Ti4B3C (Cm)

Ti4B3C was derived from TiB (Cmcm) by replacing 25% of the B by C in an ordered pattern.

How was it computed?
r2SCAN: meta-GGA DFT (our DFT code), gave the structure
PBEsol: plane-wave DFT (our DFT code), relaxed for itself
RPA@r2SCAN: random-phase approximation (VASP), at the r2SCAN geometry

Computing times, on virtual CPUs of a shared AMD EPYC server
Method | k-points | One run
r2SCAN (our DFT code) | 11×11×12 | 2.5 min on 1 CPU
PBEsol (our DFT code) | 11×11×12 | 1.9 min on 1 CPU
RPA@r2SCAN (VASP) | n/a | not given
One run is the wall time to compute the 8-atom cell from scratch, at fixed geometry with those k-points, plus any analysis of its bands, orbitals and charges, which differs between methods. The RPA's time for a cell covers about twenty starts of its program, on the primitive cell and several k-meshes, which count as one run.

The formation energy's elemental references include diamond-cubic C. The RPA's numerical error is about 5 meV per atom in a crystal with a clear gap and 15 in one without, or at times three times that, so it doesn't resolve smaller differences. The density of states is a broadened average over interpolated bands, and can be 20% or more from the value at the Fermi level itself. The k-mesh alone changes the proportions of a cell here by 36.6%, so axial ratios and single lattice constants are uncertain by about that much.

Where are the atoms?
Monoclinic, Cm (No. 8), with a = 6.507 Å, b = 5.966 Å, c = 4.502 Å, β = 111.2°
C 2a (0.653, 0, 0.110)
B 2a (0.154, 0, 0.119), 4b (0.097, 0.255, 0.887)
Ti 2a (0.801, 0, 0.707), 2a (0.303, 0, 0.711), 4b (0.447, 1/4, 0.289)

What does the calculation predict?
Formation energy (eV/atom): r2SCAN gives −0.853, PBEsol gives −0.851, RPA@r2SCAN gives −0.787
Volume per atom (Å³): r2SCAN gives 10.19, PBEsol gives 9.99
Bulk modulus (GPa): PBEsol gives 233
Density of states within 0.4 eV of E_F (states/eV per atom): r2SCAN gives 0.44, PBEsol gives 0.49

It has no band gap in r2SCAN, and the states at the Fermi level are mainly Ti d.

What is known of its stability?
At 0 K, r2SCAN finds no imaginary vibration at the zone centre.